Relaxed structures: Mg2TiVIr2Zn2

In Mg2TiVIr2Zn2, every V atom was replaced by Sc, Zr, Nb or Hf. Each began in the structure of Mg2TiVIr2Zn2, and the atoms and the lattice relaxed within its symmetry.

Mg2TiVIr2Zn2 (P-4m2), relaxed in r2SCAN (our DFT code):
{"group": "P-4m2", "cell": {"a": 4.36, "c": 6.177}, "sites": [["Ir", "2g", 0, 0.5, 0.7387], ["Mg", "1a", 0, 0, 0], ["Mg", "1c", 0.5, 0.5, 0.5], ["Ti", "1b", 0.5, 0.5, 0], ["V", "1d", 0, 0, 0.5], ["Zn", "2g", 0, 0.5, 0.2583]]}

Mg2TiVIr2Zn2 (P-4m2), relaxed in PBEsol (our DFT code):
{"group": "P-4m2", "cell": {"a": 4.342, "c": 6.15}, "sites": [["Ir", "2g", 0, 0.5, 0.7395], ["Mg", "1a", 0, 0, 0], ["Mg", "1c", 0.5, 0.5, 0.5], ["Ti", "1b", 0.5, 0.5, 0], ["V", "1d", 0, 0, 0.5], ["Zn", "2g", 0, 0.5, 0.2576]]}

Mg2TiVIr2Zn2 (P-4m2), relaxed in SOGGA (VASP):
{"group": "P-4m2", "cell": {"a": 4.333, "c": 6.138}, "sites": [["Ir", "2g", 0, 0.5, 0.7396], ["Mg", "1a", 0, 0, 0], ["Mg", "1c", 0.5, 0.5, 0.5], ["Ti", "1b", 0.5, 0.5, 0], ["V", "1d", 0, 0, 0.5], ["Zn", "2g", 0, 0.5, 0.2575]]}

Mg2TiVIr2Zn2 (P-4m2), relaxed in rev-vdW-DF2 (VASP):
{"group": "P-4m2", "cell": {"a": 4.37, "c": 6.187}, "sites": [["Ir", "2g", 0, 0.5, 0.7399], ["Mg", "1a", 0, 0, 0], ["Mg", "1c", 0.5, 0.5, 0.5], ["Ti", "1b", 0.5, 0.5, 0], ["V", "1d", 0, 0, 0.5], ["Zn", "2g", 0, 0.5, 0.257]]}

Mg2TiVIr2Zn2 (P-4m2), relaxed in r2SCAN+SOC (our DFT code):
{"group": "P-4m2", "cell": {"a": 4.359, "c": 6.178}, "sites": [["Ir", "2g", 0, 0.5, 0.7387], ["Mg", "1a", 0, 0, 0], ["Mg", "1c", 0.5, 0.5, 0.5], ["Ti", "1b", 0.5, 0.5, 0], ["V", "1d", 0, 0, 0.5], ["Zn", "2g", 0, 0.5, 0.2583]]}

Mg2TiVIr2Zn2 (P-4m2), relaxed in HSE06 (our DFT code):
{"group": "P-4m2", "cell": {"a": 4.349, "c": 6.199}, "sites": [["Ir", "2g", 0, 0.5, 0.7374], ["Mg", "1a", 0, 0, 0], ["Mg", "1c", 0.5, 0.5, 0.5], ["Ti", "1b", 0.5, 0.5, 0], ["V", "1d", 0, 0, 0.5], ["Zn", "2g", 0, 0.5, 0.2597]]}

Mg2ScTiIr2Zn2 (P-4m2), relaxed in PBEsol (our DFT code):
{"group": "P-4m2", "cell": {"a": 4.425, "c": 6.36}, "sites": [["Ir", "2g", 0, 0.5, 0.769], ["Mg", "1a", 0, 0, 0], ["Mg", "1c", 0.5, 0.5, 0.5], ["Sc", "1d", 0, 0, 0.5], ["Ti", "1b", 0.5, 0.5, 0], ["Zn", "2g", 0, 0.5, 0.2367]]}

Mg2ScTiIr2Zn2 (P-4m2), relaxed in SOGGA (VASP):
{"group": "P-4m2", "cell": {"a": 4.416, "c": 6.35}, "sites": [["Ir", "2g", 0, 0.5, 0.769], ["Mg", "1a", 0, 0, 0], ["Mg", "1c", 0.5, 0.5, 0.5], ["Sc", "1d", 0, 0, 0.5], ["Ti", "1b", 0.5, 0.5, 0], ["Zn", "2g", 0, 0.5, 0.2366]]}

Mg2ScTiIr2Zn2 (P-4m2), relaxed in rev-vdW-DF2 (VASP):
{"group": "P-4m2", "cell": {"a": 4.452, "c": 6.395}, "sites": [["Ir", "2g", 0, 0.5, 0.7686], ["Mg", "1a", 0, 0, 0], ["Mg", "1c", 0.5, 0.5, 0.5], ["Sc", "1d", 0, 0, 0.5], ["Ti", "1b", 0.5, 0.5, 0], ["Zn", "2g", 0, 0.5, 0.2378]]}

Mg2ScTiIr2Zn2 (P-4m2), relaxed in r2SCAN+SOC (our DFT code):
{"group": "P-4m2", "cell": {"a": 4.447, "c": 6.39}, "sites": [["Ir", "2g", 0, 0.5, 0.7696], ["Mg", "1a", 0, 0, 0], ["Mg", "1c", 0.5, 0.5, 0.5], ["Sc", "1d", 0, 0, 0.5], ["Ti", "1b", 0.5, 0.5, 0], ["Zn", "2g", 0, 0.5, 0.2361]]}

Mg2ZrTiIr2Zn2 (P-4m2), relaxed in PBEsol (our DFT code):
{"group": "P-4m2", "cell": {"a": 4.449, "c": 6.357}, "sites": [["Ir", "2g", 0, 0.5, 0.7637], ["Mg", "1a", 0, 0, 0], ["Mg", "1c", 0.5, 0.5, 0.5], ["Ti", "1b", 0.5, 0.5, 0], ["Zn", "2g", 0, 0.5, 0.2311], ["Zr", "1d", 0, 0, 0.5]]}

Mg2ZrTiIr2Zn2 (P-4m2), relaxed in SOGGA (VASP):
{"group": "P-4m2", "cell": {"a": 4.438, "c": 6.346}, "sites": [["Ir", "2g", 0, 0.5, 0.7637], ["Mg", "1a", 0, 0, 0], ["Mg", "1c", 0.5, 0.5, 0.5], ["Ti", "1b", 0.5, 0.5, 0], ["Zn", "2g", 0, 0.5, 0.2312], ["Zr", "1d", 0, 0, 0.5]]}

Mg2ZrTiIr2Zn2 (P-4m2), relaxed in rev-vdW-DF2 (VASP):
{"group": "P-4m2", "cell": {"a": 4.477, "c": 6.392}, "sites": [["Ir", "2g", 0, 0.5, 0.7635], ["Mg", "1a", 0, 0, 0], ["Mg", "1c", 0.5, 0.5, 0.5], ["Ti", "1b", 0.5, 0.5, 0], ["Zn", "2g", 0, 0.5, 0.2314], ["Zr", "1d", 0, 0, 0.5]]}

Mg2ZrTiIr2Zn2 (P-4m2), relaxed in r2SCAN+SOC (our DFT code):
{"group": "P-4m2", "cell": {"a": 4.47, "c": 6.391}, "sites": [["Ir", "2g", 0, 0.5, 0.7644], ["Mg", "1a", 0, 0, 0], ["Mg", "1c", 0.5, 0.5, 0.5], ["Ti", "1b", 0.5, 0.5, 0], ["Zn", "2g", 0, 0.5, 0.2301], ["Zr", "1d", 0, 0, 0.5]]}

Mg2TiNbIr2Zn2 (P-4m2), relaxed in PBEsol (our DFT code):
{"group": "P-4m2", "cell": {"a": 4.415, "c": 6.224}, "sites": [["Ir", "2g", 0, 0.5, 0.748], ["Mg", "1a", 0, 0, 0], ["Mg", "1c", 0.5, 0.5, 0.5], ["Nb", "1d", 0, 0, 0.5], ["Ti", "1b", 0.5, 0.5, 0], ["Zn", "2g", 0, 0.5, 0.2405]]}

Mg2TiNbIr2Zn2 (P-4m2), relaxed in SOGGA (VASP):
{"group": "P-4m2", "cell": {"a": 4.405, "c": 6.211}, "sites": [["Ir", "2g", 0, 0.5, 0.748], ["Mg", "1a", 0, 0, 0], ["Mg", "1c", 0.5, 0.5, 0.5], ["Nb", "1d", 0, 0, 0.5], ["Ti", "1b", 0.5, 0.5, 0], ["Zn", "2g", 0, 0.5, 0.2408]]}

Mg2TiNbIr2Zn2 (P-4m2), relaxed in rev-vdW-DF2 (VASP):
{"group": "P-4m2", "cell": {"a": 4.445, "c": 6.267}, "sites": [["Ir", "2g", 0, 0.5, 0.7489], ["Mg", "1a", 0, 0, 0], ["Mg", "1c", 0.5, 0.5, 0.5], ["Nb", "1d", 0, 0, 0.5], ["Ti", "1b", 0.5, 0.5, 0], ["Zn", "2g", 0, 0.5, 0.2396]]}

Mg2TiNbIr2Zn2 (P-4m2), relaxed in r2SCAN+SOC (our DFT code):
{"group": "P-4m2", "cell": {"a": 4.436, "c": 6.251}, "sites": [["Ir", "2g", 0, 0.5, 0.7479], ["Mg", "1a", 0, 0, 0], ["Mg", "1c", 0.5, 0.5, 0.5], ["Nb", "1d", 0, 0, 0.5], ["Ti", "1b", 0.5, 0.5, 0], ["Zn", "2g", 0, 0.5, 0.2403]]}

Mg2HfTiIr2Zn2 (P-4m2), relaxed in PBEsol (our DFT code):
{"group": "P-4m2", "cell": {"a": 4.444, "c": 6.317}, "sites": [["Hf", "1d", 0, 0, 0.5], ["Ir", "2g", 0, 0.5, 0.7605], ["Mg", "1a", 0, 0, 0], ["Mg", "1c", 0.5, 0.5, 0.5], ["Ti", "1b", 0.5, 0.5, 0], ["Zn", "2g", 0, 0.5, 0.2341]]}

Mg2HfTiIr2Zn2 (P-4m2), relaxed in SOGGA (VASP):
{"group": "P-4m2", "cell": {"a": 4.433, "c": 6.301}, "sites": [["Hf", "1d", 0, 0, 0.5], ["Ir", "2g", 0, 0.5, 0.7601], ["Mg", "1a", 0, 0, 0], ["Mg", "1c", 0.5, 0.5, 0.5], ["Ti", "1b", 0.5, 0.5, 0], ["Zn", "2g", 0, 0.5, 0.2346]]}

Mg2HfTiIr2Zn2 (P-4m2), relaxed in rev-vdW-DF2 (VASP):
{"group": "P-4m2", "cell": {"a": 4.47, "c": 6.349}, "sites": [["Hf", "1d", 0, 0, 0.5], ["Ir", "2g", 0, 0.5, 0.7597], ["Mg", "1a", 0, 0, 0], ["Mg", "1c", 0.5, 0.5, 0.5], ["Ti", "1b", 0.5, 0.5, 0], ["Zn", "2g", 0, 0.5, 0.2345]]}

Mg2HfTiIr2Zn2 (P-4m2), relaxed in r2SCAN+SOC (our DFT code):
{"group": "P-4m2", "cell": {"a": 4.462, "c": 6.346}, "sites": [["Hf", "1d", 0, 0, 0.5], ["Ir", "2g", 0, 0.5, 0.7606], ["Mg", "1a", 0, 0, 0], ["Mg", "1c", 0.5, 0.5, 0.5], ["Ti", "1b", 0.5, 0.5, 0], ["Zn", "2g", 0, 0.5, 0.234]]}

Mg2HfTiIr2Zn2 (P-4m2), relaxed in HSE06 (our DFT code):
{"group": "P-4m2", "cell": {"a": 4.461, "c": 6.372}, "sites": [["Hf", "1d", 0, 0, 0.5], ["Ir", "2g", 0, 0.5, 0.7627], ["Mg", "1a", 0, 0, 0], ["Mg", "1c", 0.5, 0.5, 0.5], ["Ti", "1b", 0.5, 0.5, 0], ["Zn", "2g", 0, 0.5, 0.2326]]}

Mg2ScTiIr2Zn2 (P-4m2), held on the lattice of Mg2TiVIr2Zn2, relaxed in r2SCAN (our DFT code):
{"group": "P-4m2", "cell": {"a": 4.36, "c": 6.177}, "sites": [["Ir", "2g", 0, 0.5, 0.7662], ["Mg", "1a", 0, 0, 0], ["Mg", "1c", 0.5, 0.5, 0.5], ["Sc", "1d", 0, 0, 0.5], ["Ti", "1b", 0.5, 0.5, 0], ["Zn", "2g", 0, 0.5, 0.2401]]}

Mg2ScTiIr2Zn2 (P-4m2), held on the lattice of Mg2TiVIr2Zn2, relaxed in PBEsol (our DFT code):
{"group": "P-4m2", "cell": {"a": 4.342, "c": 6.15}, "sites": [["Ir", "2g", 0, 0.5, 0.7656], ["Mg", "1a", 0, 0, 0], ["Mg", "1c", 0.5, 0.5, 0.5], ["Sc", "1d", 0, 0, 0.5], ["Ti", "1b", 0.5, 0.5, 0], ["Zn", "2g", 0, 0.5, 0.2404]]}

Mg2ScTiIr2Zn2 (P-4m2), held on the lattice of Mg2TiVIr2Zn2, relaxed in SOGGA (VASP):
{"group": "P-4m2", "cell": {"a": 4.333, "c": 6.138}, "sites": [["Ir", "2g", 0, 0.5, 0.7656], ["Mg", "1a", 0, 0, 0], ["Mg", "1c", 0.5, 0.5, 0.5], ["Sc", "1d", 0, 0, 0.5], ["Ti", "1b", 0.5, 0.5, 0], ["Zn", "2g", 0, 0.5, 0.2403]]}

Mg2ScTiIr2Zn2 (P-4m2), held on the lattice of Mg2TiVIr2Zn2, relaxed in rev-vdW-DF2 (VASP):
{"group": "P-4m2", "cell": {"a": 4.37, "c": 6.187}, "sites": [["Ir", "2g", 0, 0.5, 0.7654], ["Mg", "1a", 0, 0, 0], ["Mg", "1c", 0.5, 0.5, 0.5], ["Sc", "1d", 0, 0, 0.5], ["Ti", "1b", 0.5, 0.5, 0], ["Zn", "2g", 0, 0.5, 0.2409]]}

Mg2ScTiIr2Zn2 (P-4m2), held on the lattice of Mg2TiVIr2Zn2, relaxed in r2SCAN+SOC (our DFT code):
{"group": "P-4m2", "cell": {"a": 4.359, "c": 6.178}, "sites": [["Ir", "2g", 0, 0.5, 0.7661], ["Mg", "1a", 0, 0, 0], ["Mg", "1c", 0.5, 0.5, 0.5], ["Sc", "1d", 0, 0, 0.5], ["Ti", "1b", 0.5, 0.5, 0], ["Zn", "2g", 0, 0.5, 0.2398]]}
